Relaxed structures from a DFT study of Ce on Si's site in GeSi (F-43m)

They can include metastable forms and reference structures, such as a clean host or a free molecule. Learned potentials proposed many of the starting structures, and made any amorphous part.

A periodic cell (CeGe27Si26), relaxed in r2SCAN:
54
Lattice="-8.3202 0 8.3202 0 8.3202 8.3202 -8.3202 8.3202 0" pbc="T T T"
Ge -2.811 5.529 2.791
Ge -8.595 11.023 3.06
Si -6.937 7.015 4.065
Si -4.173 4.129 4.163
Si -9.878 9.567 4.331
Ge -5.539 5.648 5.426
Ge -2.768 8.317 5.547
Ge -5.542 11.021 5.536
Ge -8.319 8.252 5.582
Ge -11.196 11.049 5.645
Ge -8.336 13.838 5.595
Si -6.95 4.251 6.803
Si -4.145 6.931 6.922
Si -6.949 9.679 6.945
Si -9.708 6.849 6.956
Si -12.56 9.535 7.013
Si -9.722 12.448 6.951
Ge -4.788 3.479 7.574
Ge -5.543 8.291 8.318
Ge -2.755 11.024 8.323
Ge -8.323 11.07 8.334
Ge -5.544 13.83 8.325
Ge -10.982 13.963 8.323
Ge -8.316 5.471 8.39
Ge -11.073 8.227 8.383
Ge -16.432 8.4 8.476
Ce -15.032 10.774 9.433
Si -6.94 6.923 9.715
Si -9.704 9.678 9.712
Si -4.168 9.679 9.722
Si -6.945 12.471 9.716
Si -12.363 12.565 9.738
Si -9.619 15.335 9.716
Si -9.746 4.101 9.774
Si -12.524 6.915 9.751
Ge -14.02 8.413 10.881
Ge -8.34 8.278 11.116
Ge -11.109 11.016 11.119
Ge -5.56 11.07 11.092
Ge -13.944 13.792 11.098
Ge -8.331 13.852 11.105
Ge -11.133 16.572 11.099
Si -12.541 9.589 12.43
Si -9.719 6.89 12.503
Si -6.933 9.677 12.478
Si -15.315 12.418 12.528
Si -9.711 12.457 12.492
Si -12.504 15.168 12.489
Ge -8.336 11.015 13.887
Ge -11.112 13.799 13.889
Ge -13.933 16.545 13.854
Si -9.653 9.589 15.321
Si -12.492 12.414 15.271
Si -15.294 15.227 15.302

A periodic cell (CeGe27Si26, atomic moments summing to 1.5 μB), relaxed in r2SCAN:
54
Lattice="-8.3202 0 8.3202 0 8.3202 8.3202 -8.3202 8.3202 0" pbc="T T T"
Ge -2.812 5.54 2.777
Ge -0.306 2.795 3.101
Si -6.943 7.018 4.066
Si -4.186 4.157 4.161
Si -9.861 9.597 4.316
Ge -5.573 5.649 5.442
Ge -5.542 11.013 5.543
Ge -8.331 8.255 5.58
Ge -11.195 11.085 5.647
Ge -8.318 13.859 5.592
Si -6.944 4.226 6.813
Si -4.148 6.931 6.919
Si -6.951 9.67 6.948
Si -9.71 6.845 6.955
Si -12.522 9.501 6.979
Si -9.713 12.479 6.959
Ge -4.791 3.392 7.574
Ge -5.547 8.283 8.322
Ge -2.759 11.015 8.325
Ge -8.33 11.066 8.328
Ge -5.547 13.826 8.325
Ge -10.997 13.967 8.347
Ge -8.313 5.478 8.371
Ge -11.075 8.21 8.379
Ge -16.471 8.395 8.457
Ce -15.035 10.746 9.447
Si -6.94 6.913 9.717
Si -9.708 9.669 9.707
Si -4.169 9.668 9.726
Si -12.366 12.545 9.727
Si -6.943 12.459 9.716
Si -9.621 15.335 9.717
Si -9.756 4.115 9.755
Si -12.54 6.919 9.754
Ge -14.004 8.407 10.913
Ge -8.335 8.279 11.112
Ge -11.1 11.027 11.111
Ge -5.555 11.064 11.1
Ge -13.916 13.796 11.091
Ge -8.326 13.854 11.098
Ge -11.127 16.574 11.111
Si -12.53 9.602 12.429
Si -9.719 6.895 12.498
Si -6.929 9.669 12.485
Si -15.29 12.438 12.543
Si -9.7 12.45 12.479
Si -12.5 15.165 12.49
Ge -11.091 8.322 13.861
Ge -8.331 11.024 13.878
Ge -11.108 13.785 13.886
Ge -13.926 16.528 13.856
Si -9.658 9.6 15.303
Si -12.494 12.407 15.276
Si -15.298 15.237 15.318

A periodic cell (CeGe27Si26, charge +2), relaxed in r2SCAN:
54
Lattice="-8.3202 0 8.3202 0 8.3202 8.3202 -8.3202 8.3202 0" pbc="T T T"
Ge -2.827 5.608 2.78
Ge -0.487 2.94 3.258
Si -4.203 4.187 4.123
Si -6.952 6.992 4.074
Si -9.873 9.523 4.326
Ge -5.547 5.651 5.457
Ge -2.819 2.866 5.596
Ge -0.006 5.617 5.611
Ge -8.311 8.236 5.604
Ge -5.544 11.014 5.55
Si -6.895 4.176 6.795
Si -12.382 9.459 6.845
Si -9.689 6.801 6.948
Si -4.14 6.949 6.912
Si -6.944 9.671 6.951
Si -9.668 12.51 6.981
Ge -4.961 3.066 7.732
Ge -2.681 5.658 8.32
Ge -5.544 8.279 8.318
Ge -2.776 11.017 8.315
Ge -8.312 11.064 8.332
Ge -5.543 13.828 8.315
Ge -8.272 5.441 8.362
Ge -11.028 8.203 8.361
Ge -16.462 8.426 8.487
Si -9.808 4.149 9.738
Si -6.93 6.902 9.704
Si -12.554 6.951 9.71
Si -9.687 9.668 9.701
Si -4.175 9.673 9.715
Ce -15.188 10.799 9.682
Si -12.339 12.499 9.666
Si -6.936 12.469 9.709
Si -9.619 15.32 9.725
Ge -14.024 8.408 10.919
Ge -13.912 13.757 11.045
Ge -8.319 8.273 11.096
Ge -11.085 11.018 11.096
Ge -5.557 11.065 11.084
Ge -8.326 13.841 11.097
Ge -11.155 16.555 11.085
Si -12.53 9.628 12.425
Si -9.721 6.938 12.496
Si -6.923 9.669 12.464
Si -9.694 12.435 12.468
Si -12.497 15.12 12.463
Si -15.293 12.469 12.59
Ge -13.902 16.527 13.807
Ge -11.087 8.347 13.863
Ge -8.321 11.019 13.857
Ge -11.097 13.766 13.869
Si -9.65 9.631 15.305
Si -12.492 12.421 15.265
Si -15.255 15.281 15.335

A periodic cell (CeGe27Si26, charge -2, atomic moments summing to 1.4 μB), relaxed in r2SCAN:
54
Lattice="-8.3202 0 8.3202 0 8.3202 8.3202 -8.3202 8.3202 0" pbc="T T T"
Ge -2.803 5.499 2.774
Ge -8.394 10.946 2.866
Si -6.944 6.989 4.094
Si -4.161 4.138 4.194
Si -9.78 9.651 4.233
Ge -5.564 5.634 5.474
Ge -5.563 11.028 5.534
Ge -8.32 2.726 5.601
Ge -8.348 8.258 5.565
Ge -11.167 10.994 5.618
Ge -8.321 13.817 5.596
Si -6.984 4.286 6.882
Si -4.147 6.959 6.922
Si -6.962 9.668 6.944
Si -9.751 12.456 6.941
Si -9.729 6.883 6.975
Si -12.603 9.602 7.048
Ge -4.68 3.668 7.456
Ge -5.559 8.294 8.336
Ge -2.758 11.029 8.345
Ge -8.349 11.064 8.326
Ge -5.554 13.824 8.333
Ge -11.042 13.941 8.346
Ge -8.367 5.503 8.388
Ge -11.132 8.241 8.353
Ge -16.491 8.344 8.48
Ce -14.76 10.581 9.168
Si -6.959 6.919 9.737
Si -9.744 9.673 9.708
Si -4.168 9.666 9.74
Si -6.948 12.444 9.725
Si -9.657 15.3 9.723
Si -9.716 4.083 9.794
Si -12.522 6.9 9.771
Si -12.463 12.595 9.769
Ge -14.011 8.358 10.934
Ge -8.352 8.299 11.125
Ge -11.148 11.052 11.098
Ge -5.552 11.062 11.124
Ge -8.338 13.834 11.114
Ge -11.114 16.577 11.129
Ge -13.941 13.827 11.159
Si -12.545 9.6 12.434
Si -9.725 6.883 12.508
Si -6.931 9.668 12.517
Si -15.34 12.409 12.509
Si -9.719 12.431 12.498
Si -12.522 15.204 12.512
Ge -11.084 8.344 13.868
Ge -11.117 13.808 13.894
Ge -13.904 16.557 13.91
Si -9.656 9.603 15.331
Si -12.5 12.403 15.278
Si -15.314 15.222 15.306

A periodic cell (CeGe27Si26, charge -4), relaxed in r2SCAN:
54
Lattice="-8.3202 0 8.3202 0 8.3202 8.3202 -8.3202 8.3202 0" pbc="T T T"
Ge -2.739 2.726 0.014
Ge -0.822 3.738 3.652
Si -9.478 9.604 3.889
Si -6.865 6.916 4.112
Si -4.149 4.146 4.171
Ge -10.98 10.995 5.414
Ge -5.567 5.494 5.52
Ge -8.306 8.253 5.485
Si -12.404 9.678 6.848
Si -9.655 6.894 6.93
Si -4.141 6.886 6.91
Si -6.937 9.668 6.888
Si -9.715 12.465 6.894
Si -6.856 4.074 6.954
Ge -8.273 5.484 8.291
Ge -11.08 8.257 8.287
Ge -5.525 8.284 8.284
Ge -13.814 10.906 8.297
Ge -8.316 11.056 8.287
Ge -11.05 13.818 8.324
Ge -16.463 8.396 8.522
Si -9.773 4.292 9.645
Si -12.47 12.41 9.63
Si -9.655 15.234 9.643
Si -6.902 6.914 9.675
Si -12.546 6.988 9.689
Si -9.697 9.672 9.675
Si -4.137 9.657 9.707
Si -6.92 12.448 9.689
Ce -15.82 10.618 10.33
Ge -14.034 8.376 10.919
Ge -13.799 13.835 11.037
Ge -11.181 5.626 11.082
Ge -8.314 8.278 11.083
Ge -11.103 11.037 11.082
Ge -5.529 11.052 11.089
Ge -8.312 13.829 11.09
Ge -11.049 16.557 11.073
Si -12.549 9.635 12.406
Si -12.463 15.216 12.44
Si -9.745 6.967 12.508
Si -6.912 9.666 12.476
Si -9.674 12.42 12.465
Si -15.16 12.659 12.526
Ge -13.879 11.058 13.814
Ge -8.309 5.637 13.941
Ge -11.108 8.378 13.882
Ge -8.303 11.028 13.896
Ge -11.063 13.815 13.851
Ge -13.838 16.574 13.857
Si -12.471 12.424 15.243
Si -9.632 9.628 15.336
Si -15.251 15.323 15.325
Ge -13.852 13.83 16.613

A periodic cell (CeGe27Si26, charge -4, atomic moments summing to 1.8 μB), relaxed in r2SCAN:
54
Lattice="-8.3202 0 8.3202 0 8.3202 8.3202 -8.3202 8.3202 0" pbc="T T T"
Ge -0.889 3.658 3.738
Si -4.134 4.14 4.148
Si -6.857 6.921 4.106
Si -9.634 9.632 4.085
Ge -5.555 5.502 5.509
Ge -8.278 8.263 5.501
Ge -11.078 11.006 5.523
Si -6.86 4.104 6.928
Si -9.656 6.901 6.906
Si -4.129 6.894 6.908
Si -12.471 9.663 6.908
Si -6.922 9.696 6.893
Si -9.703 12.465 6.893
Ge -11.044 2.739 8.312
Ge -8.265 5.512 8.274
Ge -11.071 8.266 8.284
Ge -5.514 8.302 8.284
Ge -13.842 10.968 8.307
Ge -8.314 11.061 8.284
Ge -11.038 13.829 8.332
Ge -16.486 8.39 8.469
Si -12.46 12.434 9.627
Si -9.652 15.258 9.645
Si -9.68 4.212 9.675
Si -12.501 6.947 9.678
Si -6.905 6.932 9.666
Si -9.691 9.681 9.68
Si -4.129 9.693 9.693
Si -6.923 12.451 9.688
Ce -15.789 10.526 10.384
Ge -13.963 8.322 10.925
Ge -11.121 5.583 11.049
Ge -13.81 13.838 11.018
Ge -8.303 8.283 11.075
Ge -11.107 11.036 11.074
Ge -5.525 11.058 11.082
Ge -8.309 13.838 11.081
Ge -11.057 16.583 11.057
Si -12.531 9.617 12.399
Si -12.454 15.219 12.42
Si -9.727 6.968 12.485
Si -6.914 9.681 12.464
Si -9.685 12.428 12.457
Si -15.207 12.623 12.504
Ge -13.872 11.056 13.793
Ge -11.073 13.826 13.842
Ge -13.846 16.579 13.842
Ge -8.303 5.629 13.93
Ge -11.103 8.357 13.868
Ge -8.304 11.037 13.884
Si -12.469 12.438 15.221
Si -9.642 9.62 15.304
Si -15.256 15.323 15.308
Ge -13.856 13.832 16.603

A periodic cell (CeGe27Si26, charge -3, atomic moments summing to 0.9 μB), relaxed in r2SCAN:
54
Lattice="-8.3202 0 8.3202 0 8.3202 8.3202 -8.3202 8.3202 0" pbc="T T T"
Ge -2.709 2.73 0.034
Ge -0.816 3.709 3.674
Si -9.521 9.592 3.915
Si -6.878 6.907 4.12
Si -4.133 4.147 4.174
Ge -10.99 10.984 5.418
Ge -5.556 5.507 5.522
Ge -8.311 8.252 5.489
Si -12.4 9.663 6.83
Si -6.847 4.082 6.931
Si -9.667 6.899 6.909
Si -4.135 6.895 6.912
Si -6.949 9.669 6.883
Si -9.723 12.466 6.877
Ge -8.264 5.504 8.272
Ge -11.088 8.263 8.284
Ge -5.519 8.313 8.285
Ge -13.793 10.911 8.251
Ge -8.323 11.073 8.281
Ge -11.056 13.821 8.323
Ge -16.455 8.367 8.526
Si -12.473 12.404 9.615
Si -9.752 4.304 9.686
Si -6.905 6.922 9.672
Si -12.544 6.984 9.697
Si -9.702 9.67 9.674
Si -4.126 9.657 9.721
Si -6.924 12.449 9.696
Si -9.664 15.228 9.652
Ce -15.803 10.614 10.285
Ge -14.042 8.36 10.921
Ge -13.799 13.838 11.019
Ge -11.169 5.645 11.095
Ge -8.312 8.289 11.085
Ge -11.115 11.035 11.077
Ge -5.522 11.062 11.094
Ge -8.321 13.827 11.095
Ge -11.059 16.544 11.079
Si -12.548 9.616 12.413
Si -12.465 15.207 12.436
Si -9.741 6.975 12.513
Si -6.908 9.666 12.481
Si -9.69 12.402 12.471
Si -15.177 12.679 12.532
Ge -13.881 11.072 13.813
Ge -8.316 5.656 13.941
Ge -11.104 8.377 13.885
Ge -8.306 11.029 13.899
Ge -11.076 13.815 13.851
Ge -13.839 16.568 13.854
Si -9.626 9.606 15.334
Si -12.458 12.423 15.252
Si -15.241 15.313 15.324
Ge -13.843 13.831 16.619

A periodic cell (CeGe27Si26, charge -3, atomic moments summing to 1.6 μB), relaxed in r2SCAN:
54
Lattice="-8.3202 0 8.3202 0 8.3202 8.3202 -8.3202 8.3202 0" pbc="T T T"
Ge -0.867 3.718 3.687
Si -9.592 9.616 4.025
Si -6.868 6.912 4.104
Si -4.146 4.151 4.158
Ge -5.559 5.506 5.515
Ge -8.278 8.25 5.503
Ge -11.034 11.014 5.477
Si -6.849 4.079 6.928
Si -9.657 6.887 6.915
Si -4.135 6.894 6.909
Si -12.417 9.655 6.859
Si -6.927 9.683 6.898
Si -9.702 12.47 6.902
Ge -11.038 2.727 8.32
Ge -8.255 5.486 8.282
Ge -11.071 8.258 8.29
Ge -5.516 8.293 8.287
Ge -13.798 10.93 8.266
Ge -8.312 11.059 8.293
Ge -11.055 13.82 8.324
Ge -16.474 8.368 8.5
Si -12.462 12.405 9.626
Si -9.652 15.226 9.643
Si -9.77 4.289 9.667
Si -6.902 6.921 9.68
Si -12.547 6.995 9.696
Si -9.693 9.676 9.68
Si -4.128 9.678 9.7
Si -6.922 12.455 9.691
Ce -15.805 10.605 10.255
Ge -14.035 8.375 10.924
Ge -13.808 13.817 11.026
Ge -11.054 16.561 11.048
Ge -11.178 5.638 11.084
Ge -8.307 8.282 11.079
Ge -11.103 11.029 11.079
Ge -5.527 11.056 11.083
Ge -8.313 13.825 11.09
Si -12.539 9.625 12.403
Si -12.453 15.21 12.433
Si -9.731 6.975 12.503
Si -6.91 9.673 12.467
Si -9.678 12.41 12.46
Si -15.187 12.631 12.541
Ge -13.861 11.054 13.817
Ge -11.065 13.81 13.843
Ge -13.84 16.575 13.842
Ge -8.306 5.639 13.947
Ge -11.106 8.371 13.878
Ge -8.3 11.025 13.886
Si -12.461 12.438 15.244
Si -9.625 9.617 15.318
Si -15.244 15.32 15.319
Ge -13.847 13.836 16.618

A periodic cell (CeGe27Si26, charge -1, atomic moments summing to 0.9 μB), relaxed in r2SCAN:
54
Lattice="-8.3202 0 8.3202 0 8.3202 8.3202 -8.3202 8.3202 0" pbc="T T T"
Ge -2.801 5.523 2.774
Ge -8.44 10.998 2.939
Si -6.937 7.008 4.077
Si -4.162 4.148 4.173
Si -9.792 9.628 4.248
Ge -5.556 5.645 5.454
Ge -5.558 11.032 5.541
Ge -8.334 8.26 5.568
Ge -11.144 11.024 5.591
Ge -8.325 13.835 5.598
Si -6.975 4.269 6.851
Si -4.152 6.954 6.931
Si -6.959 9.677 6.945
Si -9.74 12.464 6.945
Si -9.727 6.883 6.964
Si -12.551 9.609 6.994
Ge -4.672 3.653 7.456
Ge -5.558 8.3 8.334
Ge -2.753 11.03 8.345
Ge -8.341 11.073 8.327
Ge -5.546 13.83 8.33
Ge -8.355 5.5 8.385
Ge -11.114 8.252 8.365
Ge -11.038 13.934 8.35
Ge -16.502 8.333 8.457
Ce -14.898 10.63 9.223
Si -6.95 6.921 9.731
Si -9.728 9.686 9.713
Si -4.165 9.672 9.737
Si -6.945 12.457 9.719
Si -9.654 15.296 9.723
Si -9.725 4.096 9.791
Si -12.524 6.914 9.762
Si -12.443 12.554 9.773
Ge -14.003 8.39 10.919
Ge -8.347 8.297 11.121
Ge -11.124 11.046 11.121
Ge -5.551 11.071 11.111
Ge -13.941 13.819 11.148
Ge -8.329 13.842 11.112
Ge -11.116 16.577 11.12
Si -12.541 9.609 12.441
Si -9.721 6.893 12.508
Si -6.935 9.682 12.502
Si -15.329 12.428 12.533
Si -9.712 12.452 12.499
Si -12.51 15.199 12.512
Ge -11.091 8.332 13.866
Ge -8.332 11.041 13.908
Ge -11.116 13.805 13.899
Ge -13.921 16.562 13.892
Si -9.666 9.602 15.32
Si -12.495 12.406 15.283
Si -15.305 15.219 15.303

A periodic cell (CeGe27Si26, charge -1, atomic moments summing to 1.9 μB), relaxed in r2SCAN:
54
Lattice="-8.3202 0 8.3202 0 8.3202 8.3202 -8.3202 8.3202 0" pbc="T T T"
Ge -2.794 5.514 2.776
Ge -8.511 10.995 2.972
Si -6.954 7.012 4.076
Si -4.177 4.149 4.174
Si -9.841 9.629 4.29
Ge -5.572 5.657 5.446
Ge -5.55 11.023 5.531
Ge -8.307 2.718 5.594
Ge -8.347 8.264 5.576
Ge -8.314 13.826 5.567
Ge -11.217 11.043 5.668
Si -6.96 4.291 6.843
Si -4.145 6.947 6.92
Si -6.957 9.675 6.943
Si -9.726 12.471 6.948
Si -9.725 6.872 6.967
Si -12.633 9.526 7.074
Ge -4.734 3.495 7.546
Ge -5.555 8.294 8.328
Ge -2.753 11.023 8.332
Ge -8.345 11.062 8.329
Ge -5.549 13.819 8.327
Ge -11 13.971 8.349
Ge -8.334 5.51 8.37
Ge -11.111 8.224 8.368
Ge -16.468 8.353 8.478
Ce -14.884 10.671 9.26
Si -6.951 6.928 9.726
Si -9.732 9.668 9.708
Si -4.168 9.67 9.73
Si -6.947 12.446 9.72
Si -9.634 15.318 9.735
Si -9.719 4.096 9.763
Si -12.532 6.9 9.77
Si -12.383 12.602 9.754
Ge -14.018 8.383 10.911
Ge -8.341 8.295 11.119
Ge -11.12 11.042 11.105
Ge -5.556 11.058 11.114
Ge -13.922 13.82 11.106
Ge -8.333 13.835 11.113
Ge -11.128 16.576 11.122
Si -12.543 9.598 12.422
Si -9.719 6.894 12.501
Si -6.929 9.666 12.508
Si -15.303 12.409 12.493
Si -9.703 12.428 12.499
Si -12.519 15.185 12.496
Ge -11.084 8.339 13.866
Ge -11.11 13.802 13.885
Ge -13.919 16.532 13.885
Si -9.642 9.597 15.328
Si -12.492 12.406 15.271
Si -15.314 15.212 15.307

A periodic cell (CeGe27Si26, charge +1, atomic moments summing to 0.9 μB), relaxed in r2SCAN:
54
Lattice="-8.3202 0 8.3202 0 8.3202 8.3202 -8.3202 8.3202 0" pbc="T T T"
Ge -2.819 5.571 2.787
Ge -0.432 2.885 3.21
Si -4.195 4.16 4.147
Si -6.938 7.011 4.072
Si -9.874 9.543 4.327
Ge -5.552 5.649 5.449
Ge -5.536 11.018 5.541
Ge -2.855 2.797 5.629
Ge -8.309 8.25 5.599
Ge -8.333 13.895 5.601
Si -6.908 4.196 6.796
Si -4.142 6.939 6.917
Si -12.424 9.447 6.886
Si -6.942 9.683 6.949
Si -9.689 6.819 6.95
Si -9.695 12.48 6.97
Ge -4.95 3.118 7.725
Ge -5.54 8.29 8.313
Ge -2.765 11.02 8.311
Ge -8.315 11.071 8.334
Ge -5.543 13.832 8.319
Ge -10.993 13.971 8.326
Ge -8.275 5.458 8.363
Ge -11.034 8.199 8.382
Ge -16.465 8.423 8.473
Ce -15.165 10.829 9.627
Si -9.78 4.14 9.736
Si -12.547 6.937 9.739
Si -6.929 6.918 9.702
Si -9.689 9.675 9.705
Si -4.174 9.684 9.714
Si -12.344 12.517 9.682
Si -6.937 12.473 9.712
Si -9.62 15.333 9.715
Ge -14.012 8.418 10.916
Ge -5.595 5.455 11.048
Ge -8.323 8.275 11.1
Ge -11.088 11.022 11.104
Ge -5.559 11.07 11.088
Ge -8.32 13.859 11.095
Ge -11.15 16.569 11.084
Si -12.528 9.609 12.423
Si -9.717 6.919 12.494
Si -6.926 9.673 12.466
Si -9.694 12.448 12.47
Si -12.499 15.137 12.463
Si -15.285 12.461 12.562
Ge -13.923 16.519 13.816
Ge -11.087 8.335 13.862
Ge -8.327 11.022 13.862
Ge -11.098 13.784 13.871
Si -9.648 9.611 15.304
Si -12.489 12.425 15.263
Si -15.284 15.261 15.328

A periodic cell (CeGe27Si26, atomic moments summing to 1.5 μB), relaxed in r2SCAN:
54
Lattice="-8.3202 0 8.3202 0 8.3202 8.3202 -8.3202 8.3202 0" pbc="T T T"
Ge -5.517 2.729 2.788
Ge -8.287 5.514 2.795
Ge -2.774 5.544 2.788
Ge -8.58 11.082 3.089
Si -6.91 7.024 4.059
Si -4.152 4.154 4.161
Si -9.838 9.583 4.316
Ge -5.531 5.659 5.435
Ge -8.301 8.248 5.582
Ge -5.507 10.998 5.555
Ge -11.166 11.076 5.646
Ge -8.298 13.835 5.594
Si -6.909 4.246 6.805
Si -4.109 6.918 6.934
Si -9.686 6.845 6.957
Si -12.503 9.493 6.978
Si -6.917 9.654 6.957
Si -9.683 12.457 6.97
Ge -4.746 3.399 7.573
Ge -5.512 8.269 8.334
Ge -8.293 11.05 8.339
Ge -2.723 11 8.341
Ge -5.509 13.807 8.333
Ge -8.286 5.481 8.368
Ge -11.054 8.206 8.383
Ge -10.98 13.932 8.36
Ge -16.441 8.348 8.473
Ce -15.048 10.752 9.388
Si -6.904 6.9 9.73
Si -4.131 9.649 9.739
Si -9.678 9.657 9.717
Si -6.906 12.444 9.726
Si -9.598 15.294 9.729
Si -9.726 4.11 9.766
Si -12.516 6.913 9.761
Si -12.345 12.514 9.758
Ge -13.991 8.433 10.891
Ge -8.302 8.269 11.125
Ge -11.062 11.013 11.13
Ge -13.89 13.775 11.113
Ge -11.097 16.544 11.119
Si -12.498 9.589 12.441
Si -9.685 6.89 12.516
Si -6.89 9.655 12.499
Si -9.66 12.431 12.496
Si -12.473 15.145 12.505
Si -15.268 12.411 12.558
Ge -11.057 8.312 13.877
Ge -8.291 11.011 13.898
Ge -11.074 13.766 13.897
Ge -13.9 16.502 13.87
Si -9.62 9.584 15.323
Si -12.457 12.387 15.289
Si -15.273 15.196 15.323

A periodic cell (CeGe27Si26, charge -1, atomic moments summing to 0.9 μB), relaxed in r2SCAN:
54
Lattice="-8.3202 0 8.3202 0 8.3202 8.3202 -8.3202 8.3202 0" pbc="T T T"
Ge -5.677 8.29 2.63
Ge -0.881 3.666 3.645
Si -4.154 4.136 4.139
Si -6.894 6.879 4.105
Si -9.651 9.61 4.092
Ge -5.557 5.504 5.499
Ge -8.281 8.237 5.511
Ge -2.789 8.327 5.549
Ge -11.065 11.021 5.494
Ge -5.549 11.034 5.498
Si -12.415 9.625 6.838
Si -6.869 4.092 6.882
Si -9.685 6.869 6.897
Si -4.162 6.887 6.899
Si -6.946 9.675 6.903
Si -9.727 12.472 6.905
Ge -13.764 10.98 8.163
Ge -8.262 5.481 8.265
Ge -11.085 8.245 8.282
Ge -5.536 8.29 8.287
Ge -2.756 11.035 8.28
Ge -8.334 11.069 8.284
Ge -11.083 13.844 8.316
Ge -5.555 13.836 8.285
Ge -16.501 8.421 8.533
Si -9.75 4.197 9.631
Si -12.473 12.412 9.626
Si -12.53 6.941 9.68
Si -6.932 6.913 9.676
Si -9.716 9.665 9.662
Si -4.153 9.68 9.692
Si -6.939 12.45 9.681
Si -9.67 15.233 9.651
Ce -15.538 10.63 10.269
Ge -13.834 13.832 11.031
Ge -11.082 16.57 11.042
Ge -11.146 5.587 11.057
Ge -8.329 8.29 11.071
Ge -11.127 11.016 11.065
Ge -5.549 11.061 11.077
Ge -8.339 13.816 11.077
Si -12.535 9.584 12.405
Si -9.704 12.391 12.447
Si -12.461 15.206 12.448
Si -9.734 6.947 12.479
Si -6.928 9.665 12.463
Si -15.22 12.62 12.574
Ge -11.08 13.795 13.829
Ge -13.866 16.574 13.843
Ge -8.323 11.024 13.871
Ge -8.323 5.665 13.972
Si -12.488 12.443 15.227
Si -9.653 9.601 15.294
Si -15.267 15.35 15.352

A periodic cell (CeGe64Si63, atomic moments summing to 1.5 μB), relaxed in r2SCAN:
128
Lattice="-11.0936 0 11.0936 0 11.0936 11.0936 -11.0936 11.0936 0" pbc="T T T"
Ge -5.549 5.549 0.003
Ge -5.551 2.779 2.776
Ge -8.325 5.559 2.772
Ge -11.094 8.345 2.773
Ge -5.563 8.331 2.777
Ge -0.271 2.809 3.052
Si -9.69 9.766 4.109
Si -4.169 4.172 4.162
Si -6.943 6.949 4.163
Si -12.614 12.404 4.296
Ge -8.319 2.782 5.542
Ge -11.091 5.56 5.542
Ge -5.552 5.56 5.543
Ge -8.326 8.381 5.504
Ge -8.315 13.843 5.542
Ge -2.829 2.794 5.605
Ge -0.006 5.582 5.575
Ge -2.779 8.333 5.553
Ge -11.088 11.067 5.572
Si -6.934 4.172 6.926
Si -4.162 6.941 6.936
Si -9.72 7.011 6.874
Si -6.93 9.725 6.924
Si -15.265 12.465 6.943
Si -9.715 12.485 6.941
Si -12.482 15.266 6.945
Si -12.489 9.695 6.952
Ge -8.322 5.643 8.234
Ge -2.772 5.557 8.328
Ge -11.098 8.314 8.334
Ge -5.542 8.343 8.317
Ge -13.87 11.091 8.328
Ge -8.321 11.095 8.321
Ge -16.638 13.853 8.315
Ge -11.096 13.873 8.327
Ge -5.549 13.865 8.325
Ge -8.322 16.643 8.324
Ge -11.097 19.42 8.337
Si -9.737 4.256 9.592
Si -12.487 6.915 9.711
Si -6.925 6.957 9.698
Si -15.247 9.696 9.711
Si -9.711 9.713 9.709
Si -4.149 9.726 9.703
Si -17.994 12.358 9.673
Si -12.484 12.487 9.708
Si -6.938 12.483 9.712
Si -15.251 15.263 9.709
Si -9.711 15.264 9.713
Si -12.483 18.04 9.716
Ge -7.571 3.439 10.348
Ge -11.098 5.536 11.129
Ge -5.467 5.638 11.098
Ge -19.414 8.338 11.095
Ge -13.863 8.309 11.102
Ge -8.316 8.329 11.09
Ge -2.729 8.379 11.098
Ge -16.622 11.048 11.136
Ge -11.095 11.1 11.095
Ge -5.546 11.095 11.096
Ge -2.765 13.844 11.092
Ge -13.863 13.876 11.094
Ge -8.322 13.873 11.096
Ge -11.092 16.653 11.1
Ge -22.066 11.176 11.196
Ce -20.534 13.496 12.203
Si -12.523 4.155 12.527
Si -15.276 6.954 12.484
Si -9.709 6.954 12.482
Si -18.061 9.724 12.525
Si -12.482 9.714 12.478
Si -6.934 9.713 12.485
Si -15.248 12.489 12.477
Si -9.708 12.489 12.482
Si -4.166 12.484 12.489
Si -17.923 15.345 12.519
Si -12.479 15.265 12.481
Si -6.938 15.264 12.485
Si -9.708 18.048 12.481
Si -15.196 18.104 12.491
Si -12.431 20.859 12.464
Ge -19.518 11.181 13.745
Ge -8.357 5.539 13.876
Ge -13.894 5.585 13.875
Ge -11.1 8.33 13.875
Ge -5.559 8.313 13.873
Ge -13.87 11.094 13.87
Ge -8.32 11.1 13.868
Ge -2.796 11.069 13.863
Ge -16.637 13.839 13.895
Ge -11.095 13.873 13.869
Ge -13.862 16.655 13.864
Si -18.064 12.423 15.226
Si -12.476 18.041 15.25
Si -12.486 6.948 15.261
Si -15.263 9.713 15.256
Si -9.703 9.714 15.256
Si -12.478 12.482 15.253
Si -6.934 12.487 15.256
Si -20.844 15.248 15.301
Si -15.247 15.265 15.251
Si -9.707 15.265 15.251
Si -18.031 18.01 15.262
Si -15.271 20.788 15.262
Ge -16.637 11.113 16.639
Ge -11.095 11.092 16.644
Ge -5.554 11.091 16.642
Ge -13.863 13.871 16.638
Ge -16.642 16.627 16.649
Ge -19.419 19.404 16.639
Ge -13.871 19.408 16.645
Si -12.482 9.713 18.038
Si -15.252 12.491 18.026
Si -9.702 12.487 18.021
Si -18.038 15.247 18.03
Si -12.475 15.265 18.023
Si -20.804 18.046 18.049
Si -15.258 18.026 18.031
Si -18.03 20.791 18.022
Ge -8.362 11.047 19.398
Ge -13.864 11.116 19.411
Ge -11.116 13.839 19.411
Ge -13.875 16.626 19.416
Ge -16.644 19.409 19.418
Si -12.451 12.425 20.839
Si -15.254 15.247 20.813
Si -18.034 18.032 20.808
Si -20.845 20.814 20.833
